Gd2Rh5C4 (Fmmm)

The starting structure is that of Ca2Rh5B4 (Fmmm), with Ca replaced by Gd, and B replaced by C.

Method
VASP relaxed the atoms and the lattice in PBE+U, with PBE PAW potentials (C, Rh_pv, Gd), a 520 eV cutoff, Gaussian smearing of 0.1 eV, U = 6 eV on Gd f and 6×6×6 k-points along the computed cell's own vectors. The spins are collinear and spin–orbit coupling is left out, so no moment has an orbital part. An atom's moment is the part within a sphere round it, so the atoms' moments needn't add up to the cell's. In a test, a search of spin orders like the one below ended with antiparallel spins for three in four known antiferromagnets, and with parallel ones for seven in eight ferromagnets.

Computing times, on virtual CPUs of a shared Intel Xeon server
Method | k-points | Work | Runs | Total CPU time
PBE+U (VASP) | 6×6×6 | 1 cell of 11 atoms, relaxed | 7 | 11 h
A total includes any relaxation, mostly from another method's geometry, and further runs for band edges, spin states, other properties or references, whose cells and meshes can differ.

A machine-learned potential finds that the relaxed structure, once disturbed, distorts and gains about 22 meV per atom or more. The PBE+U formation energy is against the pure elements, each relaxed by the same method, and has no fitted corrections. In a test on known compounds, such values lay typically 0.05 eV per atom from measured enthalpies, and over 0.18 in one case of ten.

Structure
The crystal is orthorhombic (Fmmm). Its 11-atom cell in JSON:
{"lattice_angstrom": [[0.0, 5.178, 5.3522], [2.666, 0.0, 5.3522], [2.666, 5.178, 0.0]], "species": ["C", "C", "C", "C", "Rh", "Rh", "Rh", "Rh", "Rh", "Gd", "Gd"], "fractional": [[0.7834, 0.4815, 0.5185], [0.2166, 0.5185, 0.4815], [0.5185, 0.2166, 0.7834], [0.4815, 0.7834, 0.2166], [0.5, 0.5, 0.5], [0.5, 0.5, 0.0], [0.0, 0.0, 0.5], [0.75, 0.75, 0.75], [0.25, 0.25, 0.25], [0.8435, 0.8435, 0.1565], [0.1565, 0.1565, 0.8435]]}

Spin moments in μB, in the same order of atoms:
PBE+U: −0.01 −0.01 −0.01 −0.01 0.12 0.02 0.02 0.02 0.02 7.00 7.00

Results
Net spin moment of the 11-atom cell: PBE+U gives 15.04 μB
Formation energy: PBE+U gives 0.078 eV/atom
Volume: PBE+U gives 13.43 Å³ per atom

In PBE+U the state given has parallel spins, and no gap or one of under 0.1 eV. Its spins started with sizes of 7 μB on Gd. The crystal was first relaxed from a start with parallel spins, and two other patterns of signs were then tried at that geometry. The first state is the one given. The nearest other had antiparallel spins that cancel, and lay 10 meV per atom of Gd above it. So small a difference leaves the true order open. The relaxation kept the symmetry of the atoms and their starting spins. Any distortions of under 0.02 Å were then averaged out.

As the formation energy is positive, the crystal is unstable against its elements in this method.